Mg2Hg4SeS5 (Cm)

This crystal was built from MgHg2S3 (Imm2) by replacing 16.7% of the S by Se in an ordered pattern.

How was it computed?
Our DFT code relaxed the cell in HSE06, with our DFT code's soft PAW datasets, plane waves to 420 eV, Gaussian smearing of 0.02 eV, and energies, forces and stresses corrected to twice the k-points along each axis by r2SCAN's change. A copy was also relaxed with r2SCAN (our DFT code).

Computing times, on virtual CPUs of a shared AMD EPYC server
Method | k-points | One run
HSE06 (our DFT code) | 2×2×2 | 83 s on 1 CPU
r2SCAN (our DFT code) | 4×4×4 | 2.7 min on 1 CPU
rSCAN (VASP) | 4×4×4 | not given
DSH (VASP) | 2×2×2 | not given
One run is the wall time to compute the 12-atom cell from scratch, at fixed geometry with those k-points, plus any analysis of its bands, orbitals and charges, which differs between methods. One run of DSH (VASP) leaves out the run for its permittivity. Semilocal runs correct the energies, forces and stresses of HSE06 (our DFT code) for a coarse k-mesh, and a single run's time leaves them out.

Spin-orbit coupling is left out of the properties listed below, though the crystal holds Hg. The formation energy's elemental references include the S8 molecule. The HSE06 k-mesh is coarse, which can put its gap about 0.05 eV off.

Where are the atoms?
The crystal is monoclinic (Cm). Its primitive cell in POSCAR format:
Mg2Hg4SeS5
1.0
4.1779 0 -5.8545
4.178 0 5.8546
-2.089 -6.2219 -2.9273
Mg Se S Hg
2 1 5 4
Direct
0.9947 0.9865 0
0.5141 0.5038 0
0.1364 0.3635 0
0.634 0.8651 0
0.1236 0.0377 0.3223
0.6229 0.5409 0.3272
0.1236 0.7154 0.6777
0.6229 0.2137 0.6728
0.5009 0.8347 0.6705
0 0.3306 0.6606
0 0.67 0.3394
0.5009 0.1642 0.3295

What does the calculation predict?
Property | Method and value
Band gap (eV) | HSE06 gives 1.45, r2SCAN gives 0.88
Formation energy (eV/atom) | HSE06 gives −0.678, r2SCAN gives −0.685
Volume per atom (Å³) | HSE06 gives 25.36, r2SCAN gives 25.39

In HSE06 the gap is direct in this ordered cell. PBEsol in our DFT code disagrees on the band gap, giving 0.47 eV. The hybrid DSH in the program VASP disagrees on the band gap, giving 1.84 eV.

What is known of its stability?
At 0 K, HSE06 finds no imaginary vibration at the zone centre. Its HSE06 energy of mixing from MgHg2S3 and MgHg2Se3 in the Imm2 structure is +8 meV/atom.